Relaxed structures from a DFT study of La on B's site in BN (F-43m)

They can include metastable forms and reference structures, such as a clean host or a free molecule. Learned potentials proposed many of the starting structures, and made any amorphous part.

A periodic cell (B63LaN64), relaxed in r2SCAN:
128
Lattice="-7.2194 0 7.2194 0 7.2194 7.2194 -7.2194 7.2194 0" pbc="T T T"
La -7.222 7.224 0.019
B -1.805 3.61 1.805
B -3.61 5.414 1.804
N -2.707 2.705 2.704
N -4.514 4.513 2.703
N -6.327 6.325 2.701
N -8.112 8.112 2.702
B -1.805 1.804 3.61
B -3.611 3.609 3.61
B -5.416 5.413 3.61
B -1.806 5.415 3.608
B -7.219 7.218 3.612
B -3.61 7.221 3.611
B -5.406 9.032 3.629
B -7.218 10.829 3.611
N -4.513 2.705 4.512
N -6.316 4.512 4.511
N -2.707 4.512 4.51
N -8.123 6.316 4.512
N -4.514 6.313 4.51
N -9.926 8.124 4.51
N -6.317 8.121 4.513
N -8.124 9.925 4.511
B -5.415 3.61 5.414
B -1.805 3.608 5.414
B -10.812 5.405 5.405
B -7.22 5.414 5.415
B -3.611 5.414 5.414
B -9.024 7.22 5.414
B -5.415 7.218 5.415
B -10.828 9.023 5.415
B -7.221 9.023 5.415
B -3.628 9.031 5.406
B -5.407 10.81 5.406
N -6.324 2.705 6.323
N -8.123 4.513 6.314
N -4.513 4.512 6.312
N -9.925 6.316 6.314
N -6.317 6.316 6.315
N -2.706 6.323 6.323
N -11.734 8.113 6.322
N -8.122 8.12 6.316
N -4.515 8.121 6.315
N -9.926 9.926 6.312
N -6.318 9.923 6.315
N -8.115 11.732 6.323
B -7.219 3.611 7.219
B -9.025 5.414 7.219
B -5.415 5.413 7.219
B -10.827 7.22 7.219
B -7.22 7.218 7.219
B -3.613 7.217 7.218
B -9.025 9.024 7.218
B -5.416 9.023 7.22
B -10.83 10.828 7.222
B -7.221 10.826 7.22
B -12.567 9.091 7.272
B -9.093 12.564 7.271
N -8.114 2.704 8.112
N -9.926 4.512 8.122
N -6.316 4.513 8.121
N -11.735 6.325 8.11
N -8.123 6.316 8.119
N -4.514 6.315 8.12
N -9.925 8.122 8.121
N -6.318 8.12 8.12
N -2.706 8.112 8.111
N -8.124 9.923 8.121
N -4.513 9.925 8.122
N -11.682 9.976 8.124
N -9.977 11.68 8.123
N -6.326 11.733 8.112
N -13.265 8.392 8.388
N -8.396 13.263 8.389
B -7.22 5.414 9.023
B -9.024 7.218 9.024
B -5.415 7.218 9.024
B -10.812 9.033 9.034
B -7.219 9.024 9.024
B -3.611 9.023 9.024
B -12.624 10.846 9.034
B -9.035 10.81 9.034
B -5.415 10.827 9.024
B -10.848 12.623 9.034
B -12.563 7.274 9.093
B -14.384 9.094 9.093
B -7.276 12.563 9.093
B -9.095 14.383 9.093
N -8.125 4.512 9.924
N -9.927 6.313 9.923
N -6.317 6.315 9.922
N -8.123 8.122 9.923
N -4.513 8.123 9.923
N -9.928 9.926 9.926
N -6.314 9.925 9.924
N -11.731 11.73 9.927
N -11.681 8.124 9.976
N -13.534 9.976 9.976
N -8.125 11.68 9.976
N -9.978 13.533 9.975
B -7.22 7.218 10.826
B -9.033 9.033 10.812
B -5.414 9.023 10.828
B -10.829 10.827 10.83
B -7.223 10.828 10.83
B -12.625 12.623 10.812
B -9.034 12.624 10.847
B -10.83 14.435 10.83
N -8.115 6.323 11.73
N -9.975 8.124 11.681
N -6.325 8.114 11.73
N -11.731 9.926 11.73
N -8.124 9.974 11.682
N -13.534 11.682 11.682
N -9.928 11.73 11.729
N -11.683 13.531 11.681
B -9.09 7.271 12.566
B -7.273 9.088 12.568
B -9.034 10.845 12.624
B -14.385 12.567 12.566
B -12.569 14.385 12.566
N -8.385 8.382 13.266
N -13.272 13.272 13.264
N -9.975 9.974 13.532
N -11.683 11.682 13.531
B -9.091 9.09 14.383
B -10.829 10.828 14.436
B -12.567 12.565 14.381

A periodic cell (B63LaN64, charge +2), relaxed in r2SCAN:
128
Lattice="-7.2194 0 7.2194 0 7.2194 7.2194 -7.2194 7.2194 0" pbc="T T T"
B -3.613 3.606 0.006
B -1.817 3.609 1.809
B -3.609 5.401 1.81
N -2.713 2.697 2.697
N -4.522 4.505 2.696
N -6.322 6.339 2.687
N -8.099 8.115 2.687
B -1.816 1.807 3.609
B -3.618 3.601 3.602
B -0.01 3.625 3.626
B -9.026 5.413 3.624
B -5.412 5.402 3.609
B -1.822 5.397 3.591
B -7.215 7.222 3.62
B -3.594 7.209 3.627
B -5.392 9.047 3.659
N -4.522 2.697 4.504
N -6.32 4.507 4.506
N -2.721 4.496 4.497
N -8.12 6.318 4.507
N -4.522 6.307 4.501
N -9.931 8.119 4.505
N -6.314 8.124 4.51
N -8.13 9.917 4.502
B -0.023 5.336 5.339
B -1.883 7.194 5.339
B -3.611 1.807 5.402
B -9.026 3.625 5.412
B -5.413 3.607 5.403
B -1.821 3.588 5.398
B -10.814 5.414 5.413
B -7.218 5.416 5.415
B -3.632 5.395 5.396
B -9.023 7.221 5.415
B -5.419 7.213 5.413
B -7.226 9.018 5.414
B -3.624 9.021 5.408
B -5.418 10.816 5.41
N -6.322 2.691 6.337
N -8.12 4.511 6.316
N -4.522 4.502 6.306
N -9.928 6.319 6.317
N -6.318 6.313 6.312
N -2.736 6.295 6.293
N -11.746 8.117 6.335
N -8.126 8.119 6.313
N -4.517 8.117 6.31
N -9.936 9.917 6.305
N -6.322 9.921 6.309
N -8.14 11.704 6.296
B -7.216 3.622 7.223
B -3.594 3.625 7.207
B -1.884 5.335 7.188
B -9.024 5.415 7.221
B -5.418 5.413 7.214
B -10.818 7.222 7.223
B -7.222 7.215 7.216
B -3.629 7.203 7.204
B -9.026 9.02 7.213
B -5.422 9.016 7.215
B -1.88 9.052 7.191
B -7.235 10.807 7.205
B -5.387 12.561 7.191
B -12.501 9.154 7.255
La -14.263 7.401 7.406
N -8.101 2.691 8.115
N -9.931 4.507 8.118
N -6.314 4.513 8.124
N -11.745 6.335 8.116
N -8.126 6.314 8.118
N -4.517 6.311 8.116
N -9.925 8.124 8.124
N -6.321 8.117 8.115
N -2.716 8.107 8.106
N -8.128 9.92 8.117
N -4.519 9.921 8.116
N -11.654 10.004 8.146
N -9.96 11.698 8.118
N -6.332 11.724 8.104
N -8.358 13.297 8.225
N -13.168 8.485 8.475
B -5.392 3.659 9.049
B -7.226 5.414 9.02
B -3.625 5.409 9.024
B -9.026 7.212 9.021
B -5.423 7.215 9.018
B -1.881 7.188 9.05
B -10.778 9.046 9.049
B -7.223 9.015 9.018
B -3.624 9.022 9.023
B -9.029 10.815 9.023
B -5.418 10.815 9.023
B -7.248 12.557 9.051
B -12.497 7.256 9.155
B -14.4 9.16 9.157
N -8.131 4.503 9.917
N -9.935 6.307 9.918
N -6.322 6.311 9.921
N -8.128 8.116 9.921
N -4.518 8.117 9.92
N -9.91 9.936 9.936
N -6.321 9.92 9.92
N -11.723 11.747 9.937
N -8.127 11.707 9.948
N -9.95 13.531 9.947
N -11.653 8.143 10.002
N -13.516 10.005 10.003
B -5.418 5.41 10.819
B -7.235 7.203 10.811
B -3.613 7.221 10.826
B -9.03 9.021 10.817
B -5.418 9.02 10.818
B -10.82 10.837 10.837
B -7.216 10.826 10.826
N -8.141 6.297 11.705
N -9.959 8.116 11.699
N -6.333 8.105 11.726
N -11.723 9.937 11.744
N -8.128 9.95 11.706
N -13.543 11.699 11.698
N -9.922 11.736 11.734
N -11.708 13.531 11.708
B -5.388 7.186 12.564
B -7.251 9.051 12.561
N -8.355 8.236 13.307
N -13.423 13.306 13.312
N -9.951 9.95 13.527
N -11.707 11.707 13.528

A periodic cell (B63LaN64, charge +1, atomic moments summing to 0.9 μB), relaxed in r2SCAN:
128
Lattice="-7.2194 0 7.2194 0 7.2194 7.2194 -7.2194 7.2194 0" pbc="T T T"
B -3.607 1.807 1.803
B -5.407 3.606 1.803
N -2.7 2.707 2.697
N -4.509 4.516 2.696
N -6.331 6.322 2.689
N -8.111 8.102 2.688
B -3.616 0.002 3.614
B -5.405 1.809 3.598
B -1.803 1.806 3.604
B -7.214 3.598 3.615
B -3.604 3.612 3.603
B -5.409 5.41 3.606
B -7.219 7.215 3.613
B -5.407 9.025 3.622
N -4.503 2.711 4.5
N -6.31 4.514 4.503
N -2.699 4.517 4.504
N -8.122 6.313 4.508
N -4.511 6.316 4.503
N -9.919 8.126 4.501
N -6.316 8.118 4.507
N -8.119 9.924 4.503
B -3.597 1.81 5.402
B -9.025 3.623 5.403
B -5.404 3.618 5.402
B -1.805 3.605 5.403
B -10.811 5.41 5.402
B -7.214 5.414 5.41
B -3.61 5.411 5.403
B -9.021 7.221 5.41
B -5.415 7.215 5.413
B -7.219 9.02 5.412
B -3.625 9.026 5.405
B -5.407 10.809 5.404
N -6.309 2.717 6.306
N -8.117 4.513 6.309
N -4.507 4.514 6.305
N -9.921 6.316 6.308
N -6.315 6.314 6.31
N -2.698 6.318 6.325
N -11.718 8.126 6.306
N -8.119 8.119 6.31
N -4.511 8.119 6.312
N -9.92 9.928 6.305
N -6.316 9.924 6.311
N -8.115 11.736 6.325
B -7.209 3.618 7.208
B -3.616 3.6 7.21
B -9.019 5.414 7.213
B -5.412 5.415 7.212
B -10.816 7.225 7.207
B -7.215 7.219 7.215
B -3.616 7.214 7.216
B -9.021 9.022 7.212
B -5.414 9.022 7.217
B -12.56 9.095 7.227
B -7.219 10.819 7.218
B -9.124 12.53 7.261
La -7.317 14.329 7.33
N -8.108 2.705 8.104
N -9.922 4.51 8.115
N -6.312 4.514 8.115
N -11.728 6.326 8.105
N -8.118 6.316 8.111
N -4.512 6.312 8.119
N -9.92 8.122 8.115
N -6.313 8.121 8.116
N -2.696 8.104 8.109
N -8.123 9.922 8.118
N -4.507 9.925 8.116
N -11.686 9.967 8.115
N -9.989 11.663 8.13
N -6.329 11.739 8.11
N -13.275 8.378 8.309
N -8.453 13.204 8.443
B -9.021 3.613 9.02
B -5.404 3.623 9.023
B -10.819 5.412 9.019
B -7.216 5.417 9.017
B -3.643 5.394 9.038
B -9.017 7.217 9.017
B -5.412 7.22 9.019
B -10.812 9.029 9.023
B -7.213 9.023 9.019
B -9.039 10.79 9.038
B -12.558 7.261 9.067
B -14.393 9.096 9.067
B -7.266 12.525 9.124
B -9.128 14.388 9.123
N -8.118 4.512 9.918
N -9.923 6.316 9.917
N -6.311 6.315 9.919
N -8.118 8.123 9.918
N -4.506 8.126 9.917
N -9.93 9.915 9.927
N -6.308 9.928 9.918
N -11.737 11.723 9.927
N -11.691 8.123 9.959
N -13.529 9.962 9.959
N -8.133 11.662 9.987
N -9.992 13.52 9.987
B -7.217 3.608 10.824
B -9.02 5.415 10.818
B -5.404 5.408 10.811
B -10.825 7.217 10.826
B -7.21 7.224 10.814
B -9.024 9.029 10.812
B -10.831 10.822 10.829
B -9.039 12.615 10.86
N -8.108 6.326 11.726
N -9.961 8.124 11.69
N -6.31 8.123 11.716
N -11.732 9.921 11.727
N -8.117 9.965 11.686
N -13.53 11.691 11.69
N -9.93 11.724 11.733
N -11.687 13.536 11.684
B -9.069 7.262 12.561
B -7.233 9.092 12.561
B -14.393 12.585 12.56
B -12.559 14.423 12.559
N -8.314 8.368 13.281
N -13.281 13.34 13.277
N -9.962 9.96 13.525
N -11.693 11.692 13.524
B -9.069 9.091 14.391
B -10.826 10.827 14.435
B -12.56 12.584 14.391

A periodic cell (B139LaN140), relaxed in r2SCAN:
280
Lattice="0 -10.829 -7.2194 10.829 7.2194 0 7.2194 0 10.829" pbc="T T T"
N 2.783 -8.052 -6.307
N 1.186 -9.643 -6.033
N 9.641 -4.795 -6.034
B 3.644 -9.009 -5.392
B 1.827 -7.185 -5.399
B 5.416 -7.222 -5.407
B 7.187 -5.432 -5.394
B 8.944 -3.668 -5.336
B 10.887 -1.723 -5.336
N 4.527 -8.116 -4.495
N 2.724 -6.302 -4.506
N 6.306 -6.327 -4.496
N 4.523 -4.511 -4.516
N 6.32 -2.704 -4.516
N 9.931 -2.713 -4.51
N 2.778 -9.917 -4.436
N 0.912 -8.046 -4.441
N 8.051 -4.522 -4.439
B 1.82 -9.002 -3.575
B 3.617 -7.212 -3.602
B 7.214 -7.229 -3.594
B 1.812 -5.413 -3.612
B 5.412 -5.414 -3.602
B 9.003 -5.434 -3.571
B 3.624 -3.615 -3.619
B 7.191 -3.609 -3.581
B 10.823 -3.607 -3.602
B 9.022 -1.801 -3.609
B 10.83 0.036 -3.579
N 2.713 -8.105 -2.692
N 6.318 -8.126 -2.696
N 4.514 -6.315 -2.705
N 8.112 -6.329 -2.686
N 2.723 -4.523 -2.717
N 6.305 -4.509 -2.692
N 9.92 -4.515 -2.698
N 4.533 -2.717 -2.719
N 8.117 -2.703 -2.701
N 11.726 -2.701 -2.705
N 6.319 -0.903 -2.71
N 9.921 -0.894 -2.702
N 8.118 0.901 -2.709
N 11.731 0.927 -2.69
B 3.607 -9.017 -1.803
B 5.415 -7.212 -1.807
B 3.617 -5.417 -1.804
B 7.213 -5.409 -1.801
B 10.828 -5.417 -1.8
B 1.825 -3.642 -1.822
B 5.418 -3.616 -1.799
B 9.021 -3.606 -1.8
B 12.624 -3.607 -1.811
B 3.648 -1.826 -1.824
B 7.22 -1.801 -1.802
B 10.823 -1.797 -1.804
B 5.419 -0.001 -1.807
B 9.018 0.003 -1.802
B 12.631 0.015 -1.797
B 7.217 1.802 -1.807
B 10.826 1.814 -1.797
N 1.186 -1.189 -1.186
N 4.502 -8.107 -0.913
N 8.125 -8.126 -0.899
N 2.703 -6.306 -0.901
N 6.32 -6.302 -0.914
N 9.926 -6.32 -0.9
N 4.526 -4.524 -0.899
N 8.121 -4.51 -0.901
N 11.728 -4.511 -0.903
N 2.78 -2.778 -0.912
N 6.318 -2.708 -0.9
N 9.925 -2.703 -0.902
N 13.515 -2.703 -0.922
N 4.521 -0.909 -0.905
N 8.118 -0.9 -0.898
N 11.723 -0.892 -0.904
N 6.316 0.899 -0.901
N 9.92 0.906 -0.9
N 8.115 2.7 -0.903
N 11.731 2.709 -0.9
N 9.932 4.508 -0.893
B 1.883 -1.886 -0.058
B 5.397 -9.004 -0.032
B 3.6 -7.204 -0.005
B 7.22 -7.191 -0.028
B 5.42 -5.411 -0.006
B 9.028 -5.412 0.001
B 12.631 -5.417 -0.002
B 3.638 -3.638 0.001
B 7.221 -3.608 0.002
B 10.828 -3.606 -0.002
B 14.405 -3.606 -0.033
B 5.419 -1.808 0.004
B 9.022 -1.802 0.002
B 12.62 -1.797 -0.011
La 0.004 0.001 0.002
B 3.617 -0.006 0.003
B 7.217 -0.001 0.004
B 10.821 0.006 0
B 5.408 1.795 0.003
B 9.016 1.802 0.002
B 12.63 1.811 0.004
B 7.186 3.576 0.004
B 10.825 3.605 0.005
B 8.942 5.334 0.059
N 6.307 -8.049 0.832
N 15.267 -2.694 0.828
N 4.5 -6.296 0.894
N 8.126 -6.311 0.899
N 11.73 -6.319 0.899
N 2.703 -4.509 0.906
N 6.319 -4.511 0.902
N 9.929 -4.508 0.9
N 13.529 -4.513 0.896
N 4.518 -2.711 0.907
N 8.123 -2.706 0.904
N 11.728 -2.702 0.897
N 2.709 -0.898 0.897
N 6.317 -0.904 0.907
N 9.924 -0.9 0.903
N 13.515 -0.886 0.889
N 4.514 0.897 0.909
N 8.116 0.9 0.908
N 11.721 0.909 0.902
N 6.297 2.686 0.907
N 9.916 2.7 0.91
N 8.047 4.438 0.916
N 11.718 4.511 0.898
B 7.161 -8.947 1.725
B 16.163 -3.55 1.723
B 5.395 -7.181 1.784
B 9.028 -7.219 1.803
B 7.223 -5.41 1.802
B 10.832 -5.412 1.799
B 5.417 -3.609 1.809
B 9.027 -3.608 1.803
B 12.631 -3.607 1.797
B 3.61 -1.807 1.809
B 7.221 -1.807 1.808
B 10.827 -1.802 1.802
B 14.401 -1.782 1.781
B 5.415 -0.006 1.813
B 9.021 -0.002 1.808
B 12.62 0.013 1.801
B 7.208 1.791 1.813
B 10.822 1.806 1.81
B 14.427 1.816 1.806
B 9 3.572 1.828
B 12.627 3.612 1.808
B 1.883 0.059 1.887
B 10.765 5.336 1.887
N 6.034 -9.644 2.422
N 8.116 -8.12 2.712
N 6.314 -6.308 2.701
N 9.935 -6.312 2.702
N 4.509 -4.51 2.707
N 8.126 -4.512 2.706
N 11.735 -4.51 2.701
N 15.337 -4.503 2.713
N 6.321 -2.711 2.71
N 9.929 -2.707 2.705
N 13.529 -2.7 2.697
N 4.517 -0.908 2.716
N 8.122 -0.905 2.711
N 11.729 -0.898 2.704
N 15.27 -0.827 2.691
N 6.314 0.894 2.718
N 9.923 0.9 2.712
N 13.514 0.924 2.706
N 8.108 2.686 2.724
N 11.723 2.708 2.714
N 13.531 4.513 2.708
N 11.719 6.326 2.714
N 9.91 4.441 2.783
B 16.165 -1.723 3.546
B 7.222 -7.213 3.604
B 10.865 -7.189 3.611
B 5.412 -5.41 3.609
B 9.032 -5.415 3.604
B 12.643 -5.407 3.607
B 7.223 -3.613 3.609
B 10.835 -3.61 3.602
B 14.434 -3.605 3.605
B 5.417 -1.811 3.613
B 9.027 -1.808 3.608
B 12.635 -1.8 3.603
B 3.64 0.001 3.646
B 7.219 -0.008 3.616
B 10.829 0 3.61
B 14.409 0.034 3.601
B 5.422 1.802 3.625
B 9.02 1.791 3.623
B 12.624 1.812 3.609
B 10.82 3.58 3.644
B 14.435 3.609 3.61
B 12.632 5.414 3.613
B 9.106 -8.946 3.669
N 8.128 -6.315 4.507
N 11.756 -6.3 4.512
N 6.318 -4.513 4.509
N 9.937 -4.515 4.504
N 13.538 -4.509 4.512
N 4.51 -2.711 4.511
N 8.127 -2.713 4.51
N 11.738 -2.708 4.502
N 15.34 -2.712 4.499
N 6.319 -0.909 4.516
N 9.931 -0.906 4.51
N 13.537 -0.896 4.503
N 17.155 -0.896 4.5
N 4.529 0.902 4.537
N 8.121 0.892 4.519
N 11.731 0.902 4.512
N 15.337 0.911 4.511
N 9.925 2.685 4.534
N 13.533 2.708 4.513
N 11.73 4.508 4.521
N 13.537 6.314 4.519
B 7.222 -5.421 5.405
B 10.844 -5.407 5.412
B 5.412 -3.612 5.412
B 9.032 -3.621 5.401
B 12.64 -3.606 5.411
B 7.222 -1.813 5.412
B 10.842 -1.809 5.401
B 14.442 -1.802 5.408
B 5.422 -0.003 5.424
B 9.029 -0.007 5.415
B 12.642 -0.002 5.404
B 16.243 0.003 5.413
B 7.223 1.801 5.421
B 10.828 1.795 5.422
B 14.438 1.808 5.416
B 9.024 3.598 5.426
B 12.635 3.609 5.418
B 14.438 5.408 5.416
N 8.126 -4.532 6.295
N 6.317 -2.714 6.31
N 9.943 -2.721 6.296
N 8.129 -0.913 6.31
N 11.753 -0.904 6.295
N 15.342 -0.902 6.311
N 6.32 0.902 6.319
N 9.933 0.894 6.318
N 13.537 0.903 6.314
N 17.143 0.909 6.318
N 11.732 2.704 6.318
N 15.339 2.71 6.317
N 13.536 4.51 6.32
N 15.338 6.313 6.313
B 7.223 -3.644 7.186
B 9.048 -1.829 7.182
B 12.645 -1.805 7.208
B 7.224 -0.005 7.215
B 10.864 -0.009 7.19
B 14.438 0 7.216
B 9.027 1.798 7.222
B 12.637 1.806 7.219
B 16.238 1.806 7.219
B 10.83 3.606 7.219
B 14.439 3.61 7.22
B 16.243 5.411 7.218
N 8.135 -2.783 8.048
N 6.326 -0.897 8.118
N 10.002 -0.92 8.051
N 8.117 0.889 8.121
N 11.74 0.901 8.118
N 9.927 2.701 8.123
N 13.539 2.707 8.12
N 17.142 2.703 8.119
N 15.343 4.514 8.124
B 7.279 -1.887 8.944
B 9.106 -0.064 8.945
B 10.833 1.803 9.024
B 12.635 3.609 9.018
B 16.24 3.608 9.024
B 14.437 5.414 9.021
N 9.933 0.89 9.936
N 11.738 2.708 9.924
N 13.532 4.509 9.923

A periodic cell (B139LaN140, charge +2), relaxed in r2SCAN:
280
Lattice="0 -10.829 -7.2194 10.829 7.2194 0 7.2194 0 10.829" pbc="T T T"
La 0.189 -10.641 -7.034
N 2.814 -8.019 -6.283
N 9.685 -4.749 -6.201
N 1.287 -9.542 -5.932
B 3.683 -8.989 -5.373
B 5.43 -7.209 -5.405
B 1.846 -7.147 -5.379
B 7.196 -5.428 -5.411
B 8.946 -3.636 -5.382
B 10.878 -1.65 -5.263
N 4.545 -8.101 -4.483
N 2.736 -6.284 -4.49
N 6.319 -6.313 -4.5
N 4.526 -4.5 -4.507
N 8.091 -4.516 -4.479
N 6.321 -2.7 -4.512
N 9.953 -2.7 -4.522
N 2.81 -9.893 -4.406
N 0.936 -8.015 -4.409
B 3.632 -7.197 -3.587
B 7.224 -7.219 -3.599
B 1.814 -5.399 -3.598
B 5.421 -5.404 -3.599
B 9.017 -5.418 -3.586
B 3.62 -3.605 -3.609
B 7.206 -3.599 -3.59
B 10.834 -3.596 -3.592
B 9.017 -1.787 -3.598
B 10.828 0.057 -3.554
B 1.84 -8.983 -3.537
N 2.728 -8.093 -2.674
N 6.329 -8.117 -2.693
N 4.525 -6.304 -2.693
N 8.123 -6.315 -2.697
N 2.72 -4.51 -2.703
N 6.319 -4.504 -2.695
N 9.929 -4.504 -2.707
N 4.523 -2.705 -2.705
N 8.126 -2.698 -2.706
N 11.736 -2.693 -2.7
N 6.315 -0.899 -2.704
N 9.924 -0.889 -2.697
N 8.114 0.9 -2.707
N 11.736 0.935 -2.677
B 3.62 -9.015 -1.789
B 5.425 -7.21 -1.797
B 3.62 -5.408 -1.794
B 7.225 -5.405 -1.798
B 10.832 -5.41 -1.804
B 1.808 -3.633 -1.817
B 5.422 -3.605 -1.795
B 9.027 -3.6 -1.798
B 12.632 -3.606 -1.804
B 3.634 -1.812 -1.808
B 7.219 -1.796 -1.797
B 10.827 -1.791 -1.794
B 5.416 0.003 -1.8
B 9.014 0.007 -1.795
B 12.638 0.022 -1.781
B 7.21 1.799 -1.808
B 10.822 1.815 -1.791
N 1.018 -1.144 -1.139
N 4.515 -8.11 -0.9
N 8.129 -8.121 -0.898
N 2.712 -6.303 -0.89
N 6.326 -6.306 -0.9
N 9.93 -6.314 -0.905
N 4.524 -4.511 -0.893
N 8.127 -4.505 -0.899
N 11.729 -4.508 -0.908
N 2.741 -2.738 -0.906
N 6.32 -2.702 -0.896
N 9.928 -2.699 -0.901
N 13.524 -2.702 -0.916
N 4.512 -0.9 -0.894
N 8.119 -0.899 -0.896
N 11.729 -0.89 -0.898
N 6.312 0.9 -0.899
N 9.92 0.906 -0.896
N 8.107 2.694 -0.907
N 11.729 2.712 -0.895
N 9.905 4.483 -0.919
B 5.401 -9.021 -0.023
B 3.61 -7.209 0.005
B 7.23 -7.2 -0.014
B 5.424 -5.408 0.006
B 9.033 -5.407 0
B 12.628 -5.417 -0.009
B 3.63 -3.624 0.011
B 7.226 -3.604 0.007
B 10.829 -3.603 -0.002
B 14.407 -3.616 -0.034
B 1.838 -1.884 -0.026
B 5.421 -1.803 0.01
B 9.024 -1.799 0.006
B 12.625 -1.799 -0.005
B 3.628 0.005 0.014
B 7.217 0 0.006
B 10.824 0.007 0.006
B 5.416 1.803 0.003
B 9.012 1.799 0.001
B 12.633 1.809 0.009
B 7.186 3.579 -0.007
B 10.811 3.593 -0.007
B 8.929 5.323 -0.023
N 15.283 -2.71 0.84
N 6.313 -8.089 0.873
N 4.513 -6.306 0.905
N 8.131 -6.315 0.906
N 11.729 -6.317 0.895
N 2.707 -4.508 0.91
N 6.324 -4.509 0.908
N 9.931 -4.506 0.899
N 13.523 -4.517 0.887
N 4.514 -2.704 0.912
N 8.125 -2.704 0.906
N 11.73 -2.702 0.898
N 2.697 -0.876 0.909
N 6.318 -0.901 0.911
N 9.925 -0.897 0.905
N 13.527 -0.893 0.896
N 4.519 0.907 0.917
N 8.117 0.901 0.908
N 11.728 0.909 0.906
N 6.304 2.695 0.908
N 9.916 2.703 0.905
N 8.06 4.455 0.9
N 11.717 4.51 0.896
B 7.194 -8.992 1.727
B 16.152 -3.633 1.709
B 5.41 -7.195 1.798
B 9.043 -7.208 1.798
B 7.229 -5.408 1.808
B 10.836 -5.405 1.795
B 5.422 -3.61 1.814
B 9.03 -3.604 1.805
B 12.627 -3.609 1.793
B 3.621 -1.812 1.823
B 7.225 -1.805 1.811
B 10.828 -1.801 1.803
B 14.409 -1.801 1.781
B 5.426 -0.003 1.819
B 9.023 -0.001 1.809
B 12.627 0.006 1.805
B 7.215 1.796 1.811
B 10.824 1.802 1.809
B 14.438 1.809 1.811
B 9 3.581 1.808
B 12.636 3.602 1.814
B 10.796 5.339 1.842
B 1.956 0.049 1.959
N 6.079 -9.81 2.466
N 8.129 -8.131 2.734
N 6.324 -6.317 2.71
N 9.94 -6.306 2.706
N 4.514 -4.514 2.711
N 8.13 -4.511 2.709
N 11.735 -4.506 2.702
N 15.312 -4.528 2.686
N 6.323 -2.71 2.712
N 9.932 -2.705 2.707
N 13.531 -2.704 2.697
N 4.522 -0.905 2.721
N 8.124 -0.903 2.713
N 11.732 -0.9 2.706
N 15.31 -0.869 2.694
N 6.321 0.9 2.72
N 9.925 0.903 2.71
N 13.53 0.91 2.708
N 8.115 2.699 2.717
N 11.728 2.708 2.71
N 9.913 4.482 2.74
N 13.534 4.513 2.708
N 11.732 6.348 2.7
B 7.232 -7.201 3.615
B 10.886 -7.163 3.609
B 5.418 -5.413 3.613
B 9.038 -5.404 3.608
B 12.643 -5.401 3.603
B 7.225 -3.612 3.611
B 10.835 -3.604 3.605
B 14.421 -3.616 3.592
B 5.424 -1.815 3.617
B 9.028 -1.807 3.609
B 12.631 -1.801 3.606
B 16.167 -1.768 3.576
B 7.225 -0.005 3.617
B 10.828 -0.001 3.609
B 14.421 0.017 3.61
B 5.439 1.809 3.632
B 9.024 1.798 3.615
B 12.63 1.804 3.611
B 10.829 3.593 3.627
B 14.442 3.603 3.614
B 12.645 5.408 3.619
B 9.179 -8.873 3.659
B 3.665 -0.001 3.667
N 8.136 -6.31 4.517
N 11.764 -6.286 4.517
N 6.32 -4.517 4.511
N 9.939 -4.508 4.51
N 13.541 -4.505 4.51
N 4.511 -2.715 4.51
N 8.127 -2.712 4.511
N 11.738 -2.704 4.51
N 15.339 -2.714 4.497
N 6.322 -0.908 4.516
N 9.929 -0.904 4.513
N 13.537 -0.9 4.51
N 17.176 -0.909 4.513
N 4.543 0.907 4.545
N 8.125 0.899 4.519
N 11.73 0.901 4.511
N 15.343 0.899 4.513
N 9.927 2.702 4.52
N 13.535 2.704 4.51
N 11.731 4.515 4.509
N 13.541 6.316 4.517
B 7.222 -5.414 5.413
B 10.851 -5.391 5.419
B 5.411 -3.619 5.409
B 9.03 -3.615 5.406
B 12.638 -3.6 5.414
B 7.22 -1.817 5.408
B 10.834 -1.805 5.409
B 14.43 -1.795 5.417
B 5.428 -0.007 5.425
B 9.028 -0.005 5.412
B 12.633 0.001 5.411
B 16.237 0.01 5.426
B 7.228 1.804 5.419
B 10.831 1.802 5.414
B 14.435 1.803 5.416
B 9.03 3.61 5.419
B 12.635 3.607 5.412
B 14.438 5.402 5.413
N 8.127 -4.525 6.305
N 6.312 -2.722 6.304
N 9.936 -2.714 6.308
N 8.124 -0.913 6.312
N 11.739 -0.902 6.311
N 15.342 -0.902 6.315
N 6.324 0.9 6.322
N 9.929 0.9 6.317
N 13.532 0.9 6.316
N 17.144 0.908 6.322
N 11.729 2.707 6.313
N 15.334 2.701 6.312
N 13.531 4.506 6.311
N 15.334 6.307 6.305
B 7.212 -3.643 7.189
B 9.028 -1.829 7.19
B 12.638 -1.799 7.219
B 7.212 -0.018 7.202
B 10.846 0.001 7.202
B 14.432 0.004 7.223
B 9.034 1.808 7.211
B 12.632 1.807 7.216
B 16.231 1.804 7.219
B 10.833 3.614 7.213
B 14.43 3.601 7.211
B 16.227 5.392 7.195
N 8.119 -2.77 8.064
N 6.3 -0.924 8.092
N 9.959 -0.916 8.092
N 8.115 0.888 8.119
N 11.729 0.902 8.125
N 9.927 2.705 8.123
N 13.53 2.703 8.116
N 17.136 2.695 8.116
N 15.328 4.5 8.11
B 7.196 -1.9 8.932
B 9.061 -0.033 8.948
B 10.839 1.816 9.018
B 12.633 3.61 9.012
B 16.221 3.586 9.008
B 14.415 5.398 9.002
N 11.737 2.713 9.926
N 13.525 4.506 9.918
N 9.92 0.903 9.958
